Relaxed structures: V2O5

One point defect at a time was put into V2O5: O vacancy (3-fold site); V vacancy. The perfect cell has 28 atoms. Its lattice was held, and the atoms relaxed.

A neutral O vacancy (3-fold site) in V2O5 (Pmmn), 28-atom cell, spin-polarized, relaxed in PBE+D3(BJ) (VASP):
27
Lattice="0 4.3561 3.5512 0 -4.3561 3.5512 11.637 0 0" pbc="T T T"
V 7.569 -0.379 1.521
O 2.03 0.059 1.547
O 5.806 0.069 1.518
O 9.562 0.079 1.515
O 4.081 -1.962 1.643
V 4.109 -0.363 1.554
V 9.861 -3.7 3.304
O 9.896 -2.104 3.304
O 0.048 0.043 3.304
O 7.912 0.114 3.304
O 3.673 0.19 3.305
V 1.681 0.548 3.305
V 9.88 0.541 3.304
O 10.029 2.13 3.304
O 1.543 2.288 3.305
V 1.649 4.041 3.305
O 4.081 -1.962 4.965
O 7.52 -1.972 5.109
V 4.109 -0.362 5.055
V 7.569 -0.379 5.088
O 2.03 0.059 5.062
O 5.806 0.069 5.09
O 9.562 0.08 5.094
O 7.52 2.384 5.051
O 3.624 -0.005 6.856
O 7.904 0.153 6.856
O 0.049 0.286 6.856

A neutral V vacancy in V2O5 (Pmmn), 28-atom cell, spin-polarized, relaxed in PBE+D3(BJ) (VASP):
27
Lattice="0 4.3561 3.5512 0 -4.3561 3.5512 11.637 0 0" pbc="T T T"
O 9.631 0.073 1.524
V 4.034 -0.577 1.562
V 7.483 -0.404 1.627
O 2.248 -0.16 1.837
O 5.841 -0.026 1.775
O 7.774 -4.104 3.374
O 0.264 -3.941 3.374
V 9.58 -3.704 3.374
O 1.033 -2.98 3.374
O 9.802 -2.127 3.374
O 11.599 -0.072 3.374
O 8.03 0.006 3.374
O 3.964 0.152 3.374
V 1.671 0.516 3.374
V 9.954 0.504 3.374
O 1.602 2.117 3.374
O 10.06 2.097 3.374
O 4.06 4.131 3.374
O 2.248 -0.16 4.911
O 4.123 -2.16 5.008
O 5.841 -0.026 4.972
O 7.544 2.358 5.034
V 7.483 -0.404 5.121
V 4.034 -0.577 5.185
O 9.631 0.073 5.223
O 7.544 -1.998 5.264
O 4.123 2.196 5.29
